Cr2OSe (R-3m)

This crystal was derived from Mn2OSe (R-3m; itself made from MnSe by substitution) by replacing Mn by Cr.

How was it computed?
The geometry is from PBEsol (Quantum ESPRESSO, 45 Ry cutoff) under symmetry constraints. Single-point runs followed with PBE+U (VASP; U = 3.5 eV on Cr d, U = 4.5 eV on Mn d, U = 4 eV on Fe d).

Computing times, on virtual CPUs of a shared server
Method | k-points | One run
PBEsol (Quantum ESPRESSO) | 13×13×13 | 2.4 min on 8 CPUs
PBE+U (VASP) | 13×13×13 | not given
One run is the wall time to compute the 4-atom cell from scratch, at fixed geometry with those k-points, plus any analysis of its bands, orbitals and charges, which differs between methods.

A machine-learned potential finds that this structure, once disturbed, distorts and gains at least 95 meV per atom. The density of states is a broadened average over interpolated bands, and can be 20% or more from the value at the Fermi level itself. The Fermi velocity is from interpolated bands, which at times puts it 10 to 20% too low. Bulk Cr2OSe was computed with parallel spins. At its relaxed geometry under PBEsol, one antiparallel start ends about 140 meV per magnetic atom higher, and no other order was tried.

Where are the atoms?
The crystal is trigonal (R-3m). Its primitive cell in POSCAR format:
Cr2OSe
1.0
1.6694 2.8915 0
-1.6694 2.8915 0
0 -1.9277 5.582
O Cr Se
1 2 1
Direct
0 0 0
0.2637 0.2637 0.7912
0.7363 0.7363 0.2088
0.5 0.5 0.5

What does the calculation predict?
Formation energy (eV/atom): PBEsol gives −0.505
Spin moment per atom (μB): PBEsol gives 1.88, PBE+U gives 2.00
Volume per atom (Å³): PBEsol gives 13.47
Density of states at E_F (states/eV per atom): PBEsol gives 0.65, PBE+U gives 0.36
Mean Fermi velocity (10⁵ m/s): PBEsol gives 3.0, PBE+U gives 3.1

It has no band gap in PBEsol, and the states at the Fermi level are mainly Cr d. The machine-learned potential SevenNet-0 has no result, as it relaxes the crystal to another structure.